AuAlAsCl (R3m)

The starting structure is that of ZnSe (F-43m), with Se replaced by equal parts of As and Cl and Zn replaced by equal parts of Au and Al in one ordered arrangement.

Method
The geometry is from PBE (GPAW, 550 eV cutoff) under symmetry constraints. Single-point runs followed with G0W0@PBE (VASP). Values from the machine-learned potential SevenNet-0 follow a separate relaxation.

Computing times, on virtual CPUs of a shared server
Method | k-points | One run
PBE (GPAW) | 9×9×9 | 2.6 min on 2 CPUs
SCAN (VASP) | 9×9×9 | not given
HSE06 (VASP) | 5×5×5 | not given
G0W0@PBE (VASP) | 4×4×4 | not given
SevenNet-0 | n/a | under 1 s on 1 CPU
One run is the wall time to compute the 4-atom cell from scratch, at fixed geometry with those k-points, plus any analysis of its bands, orbitals and charges, which differs between methods.

A machine-learned potential finds that this structure, once disturbed, distorts and gains at least 57 meV per atom. The G0W0@PBE gap is rough, as its k-mesh is coarse.

Structure
data_AuAlAsCl
_symmetry_space_group_name_H-M 'R3m'
_symmetry_Int_Tables_number 160
_cell_length_a 4.091
_cell_length_b 4.091
_cell_length_c 21.472
_cell_angle_alpha 90
_cell_angle_beta 90
_cell_angle_gamma 120
loop_
_atom_site_label
_atom_site_fract_x
_atom_site_fract_y
_atom_site_fract_z
Al1 0 0 0.0032
Cl1 0 0 0.8982
As1 0 0 0.3685
Au1 0 0 0.4801

Properties
Band gap (eV): PBE gives 0.90, G0W0@PBE gives 1.83
Formation energy (eV/atom): PBE gives −0.416, SevenNet-0 gives −0.415
Volume per atom (Å³): PBE gives 25.93, SevenNet-0 gives 24.79
Harmonic-mean electron mass (m_e): PBE gives 0.223
Harmonic-mean hole mass (m_e): PBE gives 0.33

In PBE the gap is direct; the valence edge is mainly As p and Au d. Local-orbital PBEsol+D3(BJ) in the program SIESTA disagrees on the formation energy, giving −0.245 eV/atom. PBEsol+D3(BJ) in the program VASP disagrees on the formation energy, giving −0.260 eV/atom.

Stability
At 0 K, PBE in the program VASP finds it unstable, with imaginary vibration at the zone centre (down to 46i cm⁻¹).